Monoclinic Ga4TaNb3O16 from first principles

This crystal was built from GaTaO4 (P2/c) by replacing 75% of the Ta by Nb in an ordered pattern.

Method
HSE06: hybrid DFT (VASP), gave the structure
r2SCAN: meta-GGA DFT (VASP), relaxed for itself
MACE-MPA-0: machine-learned potential, relaxed for itself

Computing times, on virtual CPUs of a shared Intel Xeon server
Method | k-points | One run
HSE06 (VASP) | 2×2×2 | 15 min on 16 CPUs
r2SCAN (VASP) | 4×4×4 | 3.9 min on 12 CPUs
MACE-MPA-0 | n/a | 1.1 s on 1 CPU
One run is the wall time to compute the 24-atom cell from scratch, at fixed geometry with those k-points, plus any analysis of its bands, orbitals and charges, which differs between methods. Semilocal runs correct the energies, forces and stresses of HSE06 (VASP) for a coarse k-mesh, and a single run's time leaves them out.

The HSE06 k-mesh is coarse, which can put its gap about 0.1 eV off.

Structure
data_Ga4TaNb3O16
_symmetry_space_group_name_H-M 'C2'
_symmetry_Int_Tables_number 5
_cell_length_a 9.204
_cell_length_b 11.15
_cell_length_c 6.727
_cell_angle_alpha 90
_cell_angle_beta 132.63
_cell_angle_gamma 90
loop_
_atom_site_label
_atom_site_fract_x
_atom_site_fract_y
_atom_site_fract_z
O1 0.2209 0.0679 0.6704
O2 0.2798 0.0676 0.3295
O3 0.4701 0.1832 0.1702
O4 0.0293 0.183 0.83
O5 0.0509 0.4321 0.8277
O6 0.4487 0.4322 0.1698
O7 0.3015 0.3183 0.3286
O8 0.199 0.3181 0.6713
Ga1 0 0.5418 0
Ga2 0 0.0416 0
Ga3 0.25 0.2072 0.5005
Nb1 0.2508 0.7833 0.0028
Ta1 0 0.9639 0.5
Nb2 0 0.4671 0.5

Stability
At 0 K, MACE-MPA-0 finds no imaginary vibration at the zone centre.

Properties
Band gap (eV): HSE06 gives 4.82, r2SCAN gives 3.63
Formation energy (eV/atom): HSE06 gives −2.494, r2SCAN gives −2.639, MACE-MPA-0 gives −2.462
Volume per atom (Å³): HSE06 gives 10.58, r2SCAN gives 10.65, MACE-MPA-0 gives 11.08
Bulk modulus (GPa): MACE-MPA-0 gives 178

In HSE06 the gap is indirect; the valence edge is mainly O p.